Relaxed structures: Ca3Ga3Si2TaO14

In Ca3Ga3Si2TaO14, a fraction x of the Ga atoms was replaced by Al. Every composition used one cell of 23 atoms with 3 of these sites, and the atoms and the lattice relaxed.

Ca3Ga3Si2TaO14 (P321), relaxed in BEEF-vdW (VASP):
{"group": "P321", "cell": {"a": 8.245, "c": 5.042}, "sites": [["Ca", "3e", 0, 0.4219, 0], ["Ga", "3f", 0, 0.7423, 0.5], ["O", "2d", "1/3", "2/3", 0.2318], ["O", "6g", 0.0873, 0.225, 0.2339], ["O", "6g", 0.1551, 0.6756, 0.6894], ["Si", "2d", "1/3", "2/3", 0.5504], ["Ta", "1a", 0, 0, 0]]}

Ca3Ga3Si2TaO14 (P321), relaxed in PBE0 (our DFT code):
{"group": "P321", "cell": {"a": 8.129, "c": 4.98}, "sites": [["Ca", "3e", 0, 0.4224, 0], ["Ga", "3f", 0, 0.7436, 0.5], ["O", "2d", "1/3", "2/3", 0.231], ["O", "6g", 0.086, 0.2245, 0.2354], ["O", "6g", 0.155, 0.6772, 0.6888], ["Si", "2d", "1/3", "2/3", 0.5509], ["Ta", "1a", 0, 0, 0]]}

Ca3AlGa2Si2TaO14 (C2), relaxed in PBEsol (our DFT code):
{"group": "C2", "cell": {"a": 13.973, "b": 8.041, "c": 4.951, "beta": 90.5}, "sites": [["Al", "2b", 0, 0.2561, 0.5], ["Ca", "2a", 0, 0.5768, 0], ["Ca", "4c", 0.213, 0.2087, 0.9965], ["Ga", "4c", 0.1264, 0.8727, 0.4999], ["O", "4c", 0.041, 0.8176, 0.7649], ["O", "4c", 0.069, 0.1577, 0.7572], ["O", "4c", 0.075, 0.3948, 0.317], ["O", "4c", 0.1137, 0.0329, 0.237], ["O", "4c", 0.1585, 0.6832, 0.3056], ["O", "4c", 0.1679, 0.5005, 0.775], ["O", "4c", 0.2388, 0.9152, 0.6928], ["Si", "4c", 0.1658, 0.498, 0.4509], ["Ta", "2a", 0, 0.0046, 0]]}

Ca3AlGa2Si2TaO14 (C2), relaxed in r2SCAN (our DFT code):
{"group": "C2", "cell": {"a": 14.005, "b": 8.071, "c": 4.954, "beta": 90.44}, "sites": [["Al", "2b", 0, 0.2589, 0.5], ["Ca", "2a", 0, 0.5773, 0], ["Ca", "4c", 0.2125, 0.2103, 0.9954], ["Ga", "4c", 0.1269, 0.8722, 0.4991], ["O", "4c", 0.0421, 0.8191, 0.7644], ["O", "4c", 0.067, 0.1585, 0.7556], ["O", "4c", 0.0757, 0.3948, 0.3193], ["O", "4c", 0.1144, 0.0288, 0.2333], ["O", "4c", 0.1583, 0.6821, 0.3091], ["O", "4c", 0.1672, 0.4999, 0.7737], ["O", "4c", 0.2391, 0.916, 0.6888], ["Si", "4c", 0.1658, 0.4981, 0.4513], ["Ta", "2a", 0, 0.0043, 0]]}

Ca3AlGa2Si2TaO14 (C2), relaxed in BEEF-vdW (VASP):
{"group": "C2", "cell": {"a": 14.249, "b": 8.198, "c": 5.015, "beta": 90.48}, "sites": [["Al", "2b", 0, 0.2613, 0.5], ["Ca", "2a", 0, 0.5791, 0], ["Ca", "4c", 0.2121, 0.2085, 0.9956], ["Ga", "4c", 0.1282, 0.8711, 0.4996], ["O", "4c", 0.0436, 0.8208, 0.7669], ["O", "4c", 0.0652, 0.1604, 0.7571], ["O", "4c", 0.0754, 0.3971, 0.3218], ["O", "4c", 0.1142, 0.0266, 0.232], ["O", "4c", 0.1595, 0.6807, 0.3098], ["O", "4c", 0.1675, 0.4999, 0.7727], ["O", "4c", 0.2406, 0.9142, 0.6884], ["Si", "4c", 0.1656, 0.4978, 0.4522], ["Ta", "2a", 0, 0.0052, 0]]}

Ca3AlGa2Si2TaO14 (C2), relaxed in PBE0 (our DFT code):
{"group": "C2", "cell": {"a": 14.046, "b": 8.085, "c": 4.956, "beta": 90.44}, "sites": [["Al", "2b", 0, 0.2594, 0.5], ["Ca", "2a", 0, 0.5781, 0], ["Ca", "4c", 0.2124, 0.209, 0.9962], ["Ga", "4c", 0.1275, 0.8717, 0.4993], ["O", "4c", 0.0428, 0.8205, 0.7652], ["O", "4c", 0.0662, 0.1592, 0.7567], ["O", "4c", 0.0755, 0.396, 0.3212], ["O", "4c", 0.1138, 0.0276, 0.2334], ["O", "4c", 0.1589, 0.6816, 0.3105], ["O", "4c", 0.1675, 0.5002, 0.7733], ["O", "4c", 0.2397, 0.915, 0.6874], ["Si", "4c", 0.1657, 0.498, 0.4518], ["Ta", "2a", 0, 0.0046, 0]]}

Ca3Al2GaSi2TaO14 (C2), relaxed in PBEsol (our DFT code):
{"group": "C2", "cell": {"a": 13.875, "b": 8.031, "c": 4.931, "beta": 90.38}, "sites": [["Al", "4c", 0.1278, 0.127, 0.4995], ["Ca", "2a", 0, 0.424, 0], ["Ca", "4c", 0.2112, 0.7862, 0.9961], ["Ga", "2b", 0, 0.7476, 0.5], ["O", "4c", 0.0439, 0.1848, 0.2428], ["O", "4c", 0.0725, 0.8469, 0.2356], ["O", "4c", 0.079, 0.602, 0.6934], ["O", "4c", 0.1123, 0.976, 0.7579], ["O", "4c", 0.1606, 0.3104, 0.6825], ["O", "4c", 0.1659, 0.5001, 0.2213], ["O", "4c", 0.2347, 0.0806, 0.3159], ["Si", "4c", 0.1676, 0.498, 0.5469], ["Ta", "2a", 0, 0.0042, 0]]}

Ca3Al2GaSi2TaO14 (C2), relaxed in r2SCAN (our DFT code):
{"group": "C2", "cell": {"a": 13.937, "b": 8.054, "c": 4.931, "beta": 90.38}, "sites": [["Al", "4c", 0.1292, 0.1284, 0.4988], ["Ca", "2a", 0, 0.4241, 0], ["Ca", "4c", 0.211, 0.7869, 0.9957], ["Ga", "2b", 0, 0.7466, 0.5], ["O", "4c", 0.0463, 0.1829, 0.2414], ["O", "4c", 0.0708, 0.8441, 0.2329], ["O", "4c", 0.0796, 0.6018, 0.6893], ["O", "4c", 0.1116, 0.9792, 0.7557], ["O", "4c", 0.1604, 0.3115, 0.6793], ["O", "4c", 0.1663, 0.5, 0.2223], ["O", "4c", 0.2352, 0.0796, 0.3186], ["Si", "4c", 0.1676, 0.4981, 0.5463], ["Ta", "2a", 0, 0.0041, 0]]}
